Computed properties of Na2In2OSe (R-3m)

Na2In2OSe was built from Na2Li2OTe (R-3m; itself made from Li2O by substitution) by replacing Te by Se, then replacing Li by In.

How was it computed?
PBEsol: plane-wave DFT (Quantum ESPRESSO), gave the structure
MACE-MPA-0: machine-learned potential, relaxed for itself

Computing times, on virtual CPUs of a shared server
Method | k-points | One run
PBEsol (Quantum ESPRESSO) | 10×10×10 | 2.4 min on 8 CPUs
r2SCAN+rVV10 (VASP) | 10×10×10 | not given
MACE-MPA-0 | n/a | under 1 s on 1 CPU
One run is the wall time to compute the 6-atom cell from scratch, at fixed geometry with those k-points, plus any analysis of its bands, orbitals and charges, which differs between methods.

The cell's proportions changed by 24% as it relaxed. A machine-learned potential finds that this structure, once disturbed, distorts and gains at least 165 meV per atom. The density of states is a broadened average over interpolated bands, and can be 20% or more from the value at the Fermi level itself. The orbitals' densities at the program's own Fermi level add up to more than the PBEsol density of states. Two such values in three are over 10% too low, and some by half.

Where are the atoms?
data_Na2In2OSe
_symmetry_space_group_name_H-M 'R-3m'
_symmetry_Int_Tables_number 166
_cell_length_a 4.911
_cell_length_b 4.911
_cell_length_c 19.097
_cell_angle_alpha 90
_cell_angle_beta 90
_cell_angle_gamma 120
loop_
_atom_site_label
_atom_site_fract_x
_atom_site_fract_y
_atom_site_fract_z
In1 0 0 0.3491
O1 0 0 0
Na1 0 0 0.1156
Se1 0 0 0.5

What does the calculation predict?
Property | Method and value
Formation energy (eV/atom) | PBEsol gives −0.660, MACE-MPA-0 gives −0.699
Volume per atom (Å³) | PBEsol gives 22.16, MACE-MPA-0 gives 23.45
Density of states at E_F (states/eV per atom) | PBEsol gives 0.06

It has no band gap in PBEsol, and the states at the Fermi level are mainly In p and O p.

What is known of its stability?
At 0 K, MACE-MPA-0 finds it unstable, with imaginary vibration at the zone centre (down to 240i cm⁻¹).